Relaxed structures: La2Zn3Al6

In La2Zn3Al6, one La atom in 6 was replaced by Zr, Lu or Hf. All runs used one cell of 33 atoms, in which the atoms and the lattice relaxed.

La2Zn3Al6 (P31m), relaxed in r2SCAN:
{"group": "P31m", "cell": {"a": 7.786, "c": 4.229}, "sites": [["Al", "3c", 0, 0.1934, 0.9998], ["Al", "3c", 0, 0.6972, 0.5005], ["La", "2b", "1/3", "2/3", 0], ["Zn", "3c", 0, 0.3687, 0.4996]]}

La2Zn3Al6 (P31m), relaxed in PBEsol:
{"group": "P31m", "cell": {"a": 7.731, "c": 4.194}, "sites": [["Al", "3c", 0, 0.3023, 0.4995], ["Al", "3c", 0, 0.8053, 0.0002], ["La", "2b", "1/3", "2/3", 0.9999], ["Zn", "3c", 0, 0.6292, 0.5004]]}

La2Zn3Al6 (P31m), relaxed in HSE06:
{"group": "P31m", "cell": {"a": 7.81, "c": 4.242}, "sites": [["Al", "3c", 0, 0.3026, 0.4994], ["Al", "3c", 0, 0.807, 0.0002], ["La", "2b", "1/3", "2/3", 0], ["Zn", "3c", 0, 0.6305, 0.5004]]}

Zr substituting for La in La2Zn3Al6 (P31m), 1 in 6, relaxed in r2SCAN:
{"group": "R3", "cell": {"a": 13.361, "c": 12.597}, "sites": [["Al", "9b", 0.0553, 0.7989, 0.001], ["Al", "9b", 0.0565, 0.7943, 0.3315], ["Al", "9b", 0.0585, 0.796, 0.6676], ["Al", "9b", 0.2012, 0.769, 0.1653], ["Al", "9b", 0.2027, 0.7679, 0.8313], ["Al", "9b", 0.2042, 0.7675, 0.5038], ["La", "3a", 0, 0, 0.3324], ["La", "3a", 0, 0, 0.6672], ["La", "9b", 0.0001, 0.3329, 0.9998], ["Zn", "9b", 0.0846, 0.2052, 0.1652], ["Zn", "9b", 0.086, 0.2062, 0.8351], ["Zn", "9b", 0.0883, 0.2117, 0.4995], ["Zr", "3a", 0, 0, 0.9995]]}

Zr substituting for La in La2Zn3Al6 (P31m), 1 in 6, relaxed in PBEsol:
{"group": "R3", "cell": {"a": 13.273, "c": 12.496}, "sites": [["Al", "9b", 0.0568, 0.7994, 0.3344], ["Al", "9b", 0.0584, 0.7954, 0.6649], ["Al", "9b", 0.0598, 0.7971, 0.0009], ["Al", "9b", 0.2008, 0.769, 0.4986], ["Al", "9b", 0.2017, 0.768, 0.1655], ["Al", "9b", 0.2033, 0.7676, 0.8363], ["La", "3a", 0, 0, 0.0004], ["La", "3a", 0, 0, 0.6658], ["La", "9b", 0.0006, 0.3339, 0.9999], ["Zn", "9b", 0.0832, 0.2043, 0.4985], ["Zn", "9b", 0.0845, 0.205, 0.1687], ["Zn", "9b", 0.0867, 0.2106, 0.8328], ["Zr", "3a", 0, 0, 0.3329]]}

Zr substituting for La in La2Zn3Al6 (P31m), 1 in 6, relaxed in HSE06:
{"group": "R3", "cell": {"a": 13.401, "c": 12.637}, "sites": [["Al", "9b", 0.0543, 0.7985, 0.3345], ["Al", "9b", 0.0555, 0.7939, 0.6647], ["Al", "9b", 0.0576, 0.7957, 0.0009], ["Al", "9b", 0.2012, 0.7691, 0.4987], ["Al", "9b", 0.2023, 0.768, 0.1653], ["Al", "9b", 0.204, 0.7676, 0.8365], ["La", "3a", 0, 0, 0.0005], ["La", "3a", 0, 0, 0.6658], ["La", "9b", 0, 0.3327, 0.3332], ["Zn", "9b", 0.084, 0.2048, 0.4985], ["Zn", "9b", 0.0855, 0.2057, 0.1686], ["Zn", "9b", 0.0878, 0.2113, 0.8328], ["Zr", "3a", 0, 0, 0.3328]]}

Lu substituting for La in La2Zn3Al6 (P31m), 1 in 6, relaxed in r2SCAN:
{"group": "R3", "cell": {"a": 13.414, "c": 12.612}, "sites": [["Al", "9b", 0.0596, 0.7968, 0.0006], ["Al", "9b", 0.0609, 0.7953, 0.3321], ["Al", "9b", 0.0615, 0.7962, 0.6676], ["Al", "9b", 0.2011, 0.7683, 0.1656], ["Al", "9b", 0.2018, 0.7675, 0.8314], ["Al", "9b", 0.2027, 0.7673, 0.5024], ["La", "3a", 0, 0, 0.3325], ["La", "3a", 0, 0, 0.6674], ["La", "9b", 0.0001, 0.3332, 0.3333], ["Lu", "3a", 0, 0, 0.9999], ["Zn", "9b", 0.0854, 0.2069, 0.1652], ["Zn", "9b", 0.0862, 0.2072, 0.8354], ["Zn", "9b", 0.0877, 0.2108, 0.4999]]}

Lu substituting for La in La2Zn3Al6 (P31m), 1 in 6, relaxed in PBEsol:
{"group": "R3", "cell": {"a": 13.327, "c": 12.515}, "sites": [["Al", "9b", 0.0608, 0.7974, 0.3339], ["Al", "9b", 0.0622, 0.7964, 0.6655], ["Al", "9b", 0.0624, 0.7971, 0.0009], ["Al", "9b", 0.2009, 0.7682, 0.499], ["Al", "9b", 0.2012, 0.7675, 0.1654], ["Al", "9b", 0.202, 0.7674, 0.8351], ["La", "3a", 0, 0, 0.0007], ["La", "3a", 0, 0, 0.6658], ["La", "9b", 0.0001, 0.3336, 0.3333], ["Lu", "3a", 0, 0, 0.3333], ["Zn", "9b", 0.0841, 0.2062, 0.4986], ["Zn", "9b", 0.0848, 0.2064, 0.1687], ["Zn", "9b", 0.0862, 0.2099, 0.8332]]}

Lu substituting for La in La2Zn3Al6 (P31m), 1 in 6, relaxed in HSE06:
{"group": "R3", "cell": {"a": 13.465, "c": 12.657}, "sites": [["Al", "9b", 0.0598, 0.7961, 0.3339], ["Al", "9b", 0.0611, 0.7953, 0.6654], ["Al", "9b", 0.0613, 0.7959, 0.0009], ["Al", "9b", 0.2012, 0.7682, 0.499], ["Al", "9b", 0.2014, 0.7675, 0.1653], ["Al", "9b", 0.2022, 0.7674, 0.835], ["La", "3a", 0, 0, 0.0008], ["La", "3a", 0, 0, 0.6658], ["La", "9b", 0.0001, 0.3337, 0.3333], ["Lu", "3a", 0, 0, 0.3333], ["Zn", "9b", 0.085, 0.2069, 0.4986], ["Zn", "9b", 0.0857, 0.2071, 0.1687], ["Zn", "9b", 0.087, 0.2103, 0.8333]]}

Hf substituting for La in La2Zn3Al6 (P31m), 1 in 6, relaxed in r2SCAN:
{"group": "R3", "cell": {"a": 13.352, "c": 12.582}, "sites": [["Al", "9b", 0.0548, 0.7989, 0.0011], ["Al", "9b", 0.0562, 0.7943, 0.3312], ["Al", "9b", 0.0582, 0.7961, 0.6678], ["Al", "9b", 0.201, 0.7691, 0.1653], ["Al", "9b", 0.2027, 0.768, 0.8309], ["Al", "9b", 0.2043, 0.7676, 0.5043], ["Hf", "3a", 0, 0, 0.9993], ["La", "3a", 0, 0, 0.3324], ["La", "3a", 0, 0, 0.6673], ["La", "9b", 0.0002, 0.3337, 0.6665], ["Zn", "9b", 0.0842, 0.2045, 0.1647], ["Zn", "9b", 0.0857, 0.2053, 0.8357], ["Zn", "9b", 0.0883, 0.2116, 0.4995]]}

Hf substituting for La in La2Zn3Al6 (P31m), 1 in 6, relaxed in PBEsol:
{"group": "R3", "cell": {"a": 13.267, "c": 12.482}, "sites": [["Al", "9b", 0.0564, 0.7993, 0.0011], ["Al", "9b", 0.0583, 0.7956, 0.3313], ["Al", "9b", 0.0597, 0.7972, 0.6678], ["Al", "9b", 0.2006, 0.769, 0.1652], ["Al", "9b", 0.2015, 0.7681, 0.8319], ["Al", "9b", 0.2032, 0.7677, 0.5033], ["Hf", "3a", 0, 0, 0.9994], ["La", "3a", 0, 0, 0.3325], ["La", "3a", 0, 0, 0.6671], ["La", "9b", 0, 0.333, 0.9999], ["Zn", "9b", 0.0827, 0.2035, 0.1646], ["Zn", "9b", 0.0842, 0.2042, 0.8358], ["Zn", "9b", 0.0866, 0.2105, 0.4994]]}

Hf substituting for La in La2Zn3Al6 (P31m), 1 in 6, relaxed in HSE06:
{"group": "R3", "cell": {"a": 13.396, "c": 12.625}, "sites": [["Al", "9b", 0.054, 0.7984, 0.0013], ["Al", "9b", 0.0555, 0.7941, 0.3312], ["Al", "9b", 0.0574, 0.7958, 0.6677], ["Al", "9b", 0.2011, 0.7691, 0.1653], ["Al", "9b", 0.2022, 0.768, 0.8317], ["Al", "9b", 0.204, 0.7676, 0.5035], ["Hf", "3a", 0, 0, 0.9993], ["La", "3a", 0, 0, 0.3325], ["La", "3a", 0, 0, 0.6672], ["La", "9b", 0.0001, 0.333, 0.9998], ["Zn", "9b", 0.0837, 0.2043, 0.1647], ["Zn", "9b", 0.0853, 0.2051, 0.8357], ["Zn", "9b", 0.0877, 0.2112, 0.4995]]}
